Cubic Sc4Ni3PdSb4 from first principles

This crystal was derived from ScNiSb (F-43m) by replacing 25% of the Ni by Pd in an ordered pattern.

VASP relaxed the cell in PBEsol, with PBE PAW potentials (Sc_sv, Ni, Pd, Sb), a 450 eV cutoff, Gaussian smearing of 0.02 eV. A copy was also relaxed with the machine-learned potential PET-OMAD-S.

Computing times, on virtual CPUs of a shared Intel Xeon server
Method | k-points | One run
PBEsol (VASP) | 5×5×5 | 1.8 min on 1 CPU
PET-OMAD-S | n/a | under 1 s on 1 CPU
One run is the wall time to compute the 12-atom cell from scratch, at fixed geometry with those k-points, plus any analysis of its bands, orbitals and charges, which differs between methods.

The properties listed below are for a state with no moment on Ni. The thermal expansion is from quasi-harmonic theory to first order, for the perfect crystal. Against 85 measured crystals, PBEsol's mean coefficient was typically 8% off in insulators and 12% in metals, mostly too low, and one time in ten a quarter off or more. The phonons were computed in supercells, with k-meshes of their own. The learned potential's expansion is only a rough guide: typically 10% off PBEsol's, and at times a third or more.

Cubic, P-43m (No. 215), with a = 6.106 Å
Sc 4e (0.254, 0.254, 0.254)
Pd 1a (0, 0, 0)
Ni 3c (0, 1/2, 1/2)
Sb 4e (0.255, 0.255, 0.745)

Property | Method and value
Band gap (eV) | PBEsol gives 0.08
Formation energy (eV/atom) | PBEsol gives −0.971
Volume per atom (Å³) | PBEsol gives 18.97, PET-OMAD-S gives 18.97
Mean linear thermal expansion coefficient at 300 K (10⁻⁶/K) | PBEsol gives 9.76, PET-OMAD-S gives 10.19

The PBEsol gap is so narrow that the bands may be crossed or inverted. LDA in the program GPAW has no result, as it didn't converge within the allowed steps.

At 0 K, PBEsol finds no imaginary vibration at the zone centre. Its PBEsol energy of mixing from ScNiSb and ScPdSb in the F-43m structure is +8 meV/atom.